Relaxed structures: C10H12N2

Hydrostatic pressure was applied to C10H12N2. The atoms and the lattice relaxed at each pressure.

C10H12N2 (P21/c), relaxed in r2SCAN+D3(BJ):
{"group": "P2_1/c", "cell": {"a": 5.013, "b": 7.277, "c": 11.174, "beta": 96.78}, "sites": [["C", "4e", 0.1421, 0.5295, 0.8527], ["C", "4e", 0.1478, 0.5137, 0.5254], ["C", "4e", 0.2013, 0.0113, 0.1584], ["C", "4e", 0.3635, 0.0826, 0.3505], ["C", "4e", 0.4001, 0.1092, 0.2275], ["H", "4e", 0.0434, 0.5829, 0.9258], ["H", "4e", 0.1104, 0.1565, 0.7866], ["H", "4e", 0.2102, 0.6509, 0.4995], ["H", "4e", 0.2741, 0.0831, 0.9833], ["H", "4e", 0.4464, 0.6908, 0.307], ["H", "4e", 0.4859, 0.1367, 0.4284], ["N", "4e", 0.0479, 0.5718, 0.7364]]}

C10H12N2 (P21/c), relaxed in rVV10:
{"group": "P2_1/c", "cell": {"a": 5.021, "b": 7.299, "c": 11.204, "beta": 96.8}, "sites": [["C", "4e", 0.1451, 0.5293, 0.8547], ["C", "4e", 0.1484, 0.5142, 0.5258], ["C", "4e", 0.2022, 0.0113, 0.1592], ["C", "4e", 0.3664, 0.084, 0.3518], ["C", "4e", 0.4017, 0.1101, 0.2282], ["H", "4e", 0.0475, 0.5825, 0.9286], ["H", "4e", 0.1106, 0.1577, 0.7847], ["H", "4e", 0.2104, 0.6522, 0.4999], ["H", "4e", 0.2761, 0.0826, 0.9834], ["H", "4e", 0.4445, 0.6919, 0.3068], ["H", "4e", 0.49, 0.1388, 0.4296], ["N", "4e", 0.0491, 0.5724, 0.738]]}

C10H12N2 (P21/c), relaxed in r2SCAN+rVV10:
{"group": "P2_1/c", "cell": {"a": 4.996, "b": 7.239, "c": 11.169, "beta": 96.68}, "sites": [["C", "4e", 0.1404, 0.5301, 0.8525], ["C", "4e", 0.1485, 0.5133, 0.5252], ["C", "4e", 0.2018, 0.0111, 0.1583], ["C", "4e", 0.3642, 0.0813, 0.3508], ["C", "4e", 0.4022, 0.1081, 0.2277], ["H", "4e", 0.0396, 0.5835, 0.9254], ["H", "4e", 0.1136, 0.1562, 0.7872], ["H", "4e", 0.2125, 0.6509, 0.4987], ["H", "4e", 0.2745, 0.0852, 0.9831], ["H", "4e", 0.4424, 0.6896, 0.3065], ["H", "4e", 0.4873, 0.1348, 0.4289], ["N", "4e", 0.0461, 0.5718, 0.736]]}

C10H12N2 (P21/c), at 0.5 GPa, relaxed in r2SCAN+D3(BJ):
{"group": "P2_1/c", "cell": {"a": 4.942, "b": 7.138, "c": 11.104, "beta": 96.3}, "sites": [["C", "4e", 0.1379, 0.5322, 0.8536], ["C", "4e", 0.1502, 0.5111, 0.5248], ["C", "4e", 0.2031, 0.0113, 0.1586], ["C", "4e", 0.3666, 0.0784, 0.3523], ["C", "4e", 0.407, 0.1066, 0.2288], ["H", "4e", 0.0338, 0.5859, 0.9264], ["H", "4e", 0.12, 0.1554, 0.7872], ["H", "4e", 0.2205, 0.6482, 0.4968], ["H", "4e", 0.2733, 0.0923, 0.9831], ["H", "4e", 0.4341, 0.688, 0.3052], ["H", "4e", 0.4913, 0.1306, 0.4308], ["N", "4e", 0.0432, 0.572, 0.7364]]}

C10H12N2 (P21/c), at 0.5 GPa, relaxed in rVV10:
{"group": "P2_1/c", "cell": {"a": 4.959, "b": 7.169, "c": 11.154, "beta": 96.56}, "sites": [["C", "4e", 0.1421, 0.5299, 0.8554], ["C", "4e", 0.1505, 0.5121, 0.5255], ["C", "4e", 0.2039, 0.012, 0.1594], ["C", "4e", 0.3704, 0.0817, 0.3531], ["C", "4e", 0.4085, 0.1087, 0.2293], ["H", "4e", 0.0401, 0.5831, 0.929], ["H", "4e", 0.1196, 0.1551, 0.7853], ["H", "4e", 0.2187, 0.6507, 0.4984], ["H", "4e", 0.2759, 0.0898, 0.9834], ["H", "4e", 0.4328, 0.6899, 0.3054], ["H", "4e", 0.4965, 0.1349, 0.4315], ["N", "4e", 0.045, 0.5713, 0.738]]}

C10H12N2 (P21/c), at 0.5 GPa, relaxed in r2SCAN+rVV10:
{"group": "P2_1/c", "cell": {"a": 4.933, "b": 7.107, "c": 11.104, "beta": 96.3}, "sites": [["C", "4e", 0.137, 0.5325, 0.8534], ["C", "4e", 0.1507, 0.5105, 0.5247], ["C", "4e", 0.2035, 0.0113, 0.1586], ["C", "4e", 0.3674, 0.0776, 0.3524], ["C", "4e", 0.4084, 0.1061, 0.2291], ["H", "4e", 0.0317, 0.5863, 0.9262], ["H", "4e", 0.1221, 0.1551, 0.7878], ["H", "4e", 0.2226, 0.6479, 0.4962], ["H", "4e", 0.2731, 0.0944, 0.9832], ["H", "4e", 0.4314, 0.6874, 0.3048], ["H", "4e", 0.4925, 0.1296, 0.4312], ["N", "4e", 0.0422, 0.5719, 0.7361]]}

C10H12N2 (P21/c), at 1 GPa, relaxed in r2SCAN+D3(BJ):
{"group": "P2_1/c", "cell": {"a": 4.889, "b": 7.038, "c": 11.053, "beta": 95.99}, "sites": [["C", "4e", 0.1368, 0.533, 0.8544], ["C", "4e", 0.1519, 0.51, 0.5244], ["C", "4e", 0.205, 0.0113, 0.1587], ["C", "4e", 0.3703, 0.077, 0.3531], ["C", "4e", 0.4123, 0.1058, 0.2292], ["H", "4e", 0.03, 0.5871, 0.9274], ["H", "4e", 0.125, 0.155, 0.787], ["H", "4e", 0.2257, 0.6478, 0.4953], ["H", "4e", 0.2739, 0.0967, 0.9826], ["H", "4e", 0.4256, 0.6872, 0.3049], ["H", "4e", 0.497, 0.1285, 0.4318], ["N", "4e", 0.0414, 0.5721, 0.7367]]}

C10H12N2 (P21/c), at 1 GPa, relaxed in rVV10:
{"group": "P2_1/c", "cell": {"a": 4.91, "b": 7.069, "c": 11.102, "beta": 96.19}, "sites": [["C", "4e", 0.1391, 0.5314, 0.856], ["C", "4e", 0.1521, 0.5098, 0.525], ["C", "4e", 0.2051, 0.0122, 0.1596], ["C", "4e", 0.3726, 0.079, 0.3542], ["C", "4e", 0.4132, 0.1073, 0.2301], ["H", "4e", 0.0336, 0.5851, 0.9295], ["H", "4e", 0.1265, 0.1538, 0.7856], ["H", "4e", 0.2266, 0.6481, 0.4964], ["H", "4e", 0.2745, 0.0971, 0.9832], ["H", "4e", 0.4244, 0.6881, 0.3044], ["H", "4e", 0.4996, 0.6309, 0.067], ["N", "4e", 0.0418, 0.5711, 0.738]]}

C10H12N2 (P21/c), at 1 GPa, relaxed in r2SCAN+rVV10:
{"group": "P2_1/c", "cell": {"a": 4.88, "b": 7.013, "c": 11.053, "beta": 95.95}, "sites": [["C", "4e", 0.1355, 0.5333, 0.8542], ["C", "4e", 0.1523, 0.5093, 0.5243], ["C", "4e", 0.2052, 0.0113, 0.1587], ["C", "4e", 0.3706, 0.076, 0.3532], ["C", "4e", 0.4135, 0.1051, 0.2295], ["H", "4e", 0.0274, 0.5875, 0.9271], ["H", "4e", 0.1276, 0.1544, 0.7875], ["H", "4e", 0.228, 0.6472, 0.4947], ["H", "4e", 0.2735, 0.099, 0.9828], ["H", "4e", 0.4231, 0.6863, 0.3045], ["H", "4e", 0.4978, 0.1271, 0.4322], ["N", "4e", 0.0401, 0.5719, 0.7364]]}

C10H12N2 (P21/c), at 1.5 GPa, relaxed in r2SCAN+D3(BJ):
{"group": "P2_1/c", "cell": {"a": 4.854, "b": 6.94, "c": 11.012, "beta": 95.74}, "sites": [["C", "4e", 0.1341, 0.5333, 0.8549], ["C", "4e", 0.1529, 0.5089, 0.524], ["C", "4e", 0.2059, 0.0114, 0.1588], ["C", "4e", 0.3719, 0.0755, 0.3539], ["C", "4e", 0.4161, 0.1046, 0.2297], ["H", "4e", 0.0242, 0.5873, 0.9279], ["H", "4e", 0.131, 0.1534, 0.7871], ["H", "4e", 0.23, 0.6473, 0.4941], ["H", "4e", 0.2734, 0.1012, 0.9824], ["H", "4e", 0.4188, 0.6855, 0.3043], ["H", "4e", 0.5, 0.6262, 0.0672], ["N", "4e", 0.0386, 0.5715, 0.7368]]}

C10H12N2 (P21/c), at 1.5 GPa, relaxed in rVV10:
{"group": "P2_1/c", "cell": {"a": 4.878, "b": 6.977, "c": 11.073, "beta": 96.06}, "sites": [["C", "4e", 0.1382, 0.531, 0.8564], ["C", "4e", 0.153, 0.51, 0.5248], ["C", "4e", 0.2064, 0.0121, 0.1596], ["C", "4e", 0.3754, 0.0785, 0.3546], ["C", "4e", 0.4173, 0.1065, 0.2302], ["H", "4e", 0.0302, 0.5841, 0.93], ["H", "4e", 0.1308, 0.1527, 0.7855], ["H", "4e", 0.2277, 0.6502, 0.4959], ["H", "4e", 0.2761, 0.0983, 0.9828], ["H", "4e", 0.4178, 0.6868, 0.3044], ["H", "4e", 0.4953, 0.6301, 0.0666], ["N", "4e", 0.0402, 0.5707, 0.7382]]}

C10H12N2 (P21/c), at 1.5 GPa, relaxed in r2SCAN+rVV10:
{"group": "P2_1/c", "cell": {"a": 4.845, "b": 6.925, "c": 11.011, "beta": 95.74}, "sites": [["C", "4e", 0.1336, 0.5337, 0.8549], ["C", "4e", 0.1534, 0.5083, 0.524], ["C", "4e", 0.2063, 0.0114, 0.1588], ["C", "4e", 0.3726, 0.0748, 0.3541], ["C", "4e", 0.4172, 0.1043, 0.23], ["H", "4e", 0.023, 0.5881, 0.9277], ["H", "4e", 0.1325, 0.1533, 0.7875], ["H", "4e", 0.2321, 0.6467, 0.4936], ["H", "4e", 0.2732, 0.1031, 0.9825], ["H", "4e", 0.4167, 0.6853, 0.3039], ["H", "4e", 0.4988, 0.6253, 0.0667], ["N", "4e", 0.038, 0.5715, 0.7366]]}

C10H12N2 (P21/c), at 2 GPa, relaxed in r2SCAN+D3(BJ):
{"group": "P2_1/c", "cell": {"a": 4.818, "b": 6.886, "c": 10.961, "beta": 95.53}, "sites": [["C", "4e", 0.1338, 0.5342, 0.8559], ["C", "4e", 0.1542, 0.5075, 0.5238], ["C", "4e", 0.2071, 0.0118, 0.159], ["C", "4e", 0.374, 0.0749, 0.355], ["C", "4e", 0.419, 0.1049, 0.2303], ["H", "4e", 0.0229, 0.5894, 0.929], ["H", "4e", 0.1332, 0.1539, 0.7868], ["H", "4e", 0.2348, 0.6459, 0.493], ["H", "4e", 0.2731, 0.105, 0.9821], ["H", "4e", 0.4143, 0.6864, 0.3037], ["H", "4e", 0.4969, 0.6253, 0.0658], ["N", "4e", 0.0379, 0.5717, 0.7373]]}

C10H12N2 (P21/c), at 2 GPa, relaxed in rVV10:
{"group": "P2_1/c", "cell": {"a": 4.844, "b": 6.913, "c": 11.026, "beta": 95.76}, "sites": [["C", "4e", 0.137, 0.532, 0.8571], ["C", "4e", 0.1542, 0.508, 0.5243], ["C", "4e", 0.2074, 0.0125, 0.1596], ["C", "4e", 0.3771, 0.0773, 0.3554], ["C", "4e", 0.4203, 0.1062, 0.2306], ["H", "4e", 0.0274, 0.586, 0.9308], ["H", "4e", 0.1342, 0.1523, 0.7853], ["H", "4e", 0.2338, 0.6476, 0.4943], ["H", "4e", 0.2744, 0.104, 0.9824], ["H", "4e", 0.4128, 0.6868, 0.304], ["H", "4e", 0.4924, 0.6282, 0.0656], ["N", "4e", 0.0388, 0.5706, 0.7384]]}

C10H12N2 (P21/c), at 2 GPa, relaxed in r2SCAN+rVV10:
{"group": "P2_1/c", "cell": {"a": 4.811, "b": 6.861, "c": 10.968, "beta": 95.53}, "sites": [["C", "4e", 0.1329, 0.5346, 0.8556], ["C", "4e", 0.1545, 0.5071, 0.5237], ["C", "4e", 0.2075, 0.0115, 0.159], ["C", "4e", 0.3745, 0.0739, 0.3549], ["C", "4e", 0.4203, 0.104, 0.2304], ["H", "4e", 0.0206, 0.5896, 0.9285], ["H", "4e", 0.1353, 0.1535, 0.7874], ["H", "4e", 0.2366, 0.6454, 0.4923], ["H", "4e", 0.2726, 0.1071, 0.9822], ["H", "4e", 0.4119, 0.6853, 0.3035], ["H", "4e", 0.4959, 0.624, 0.0658], ["N", "4e", 0.037, 0.5719, 0.7369]]}
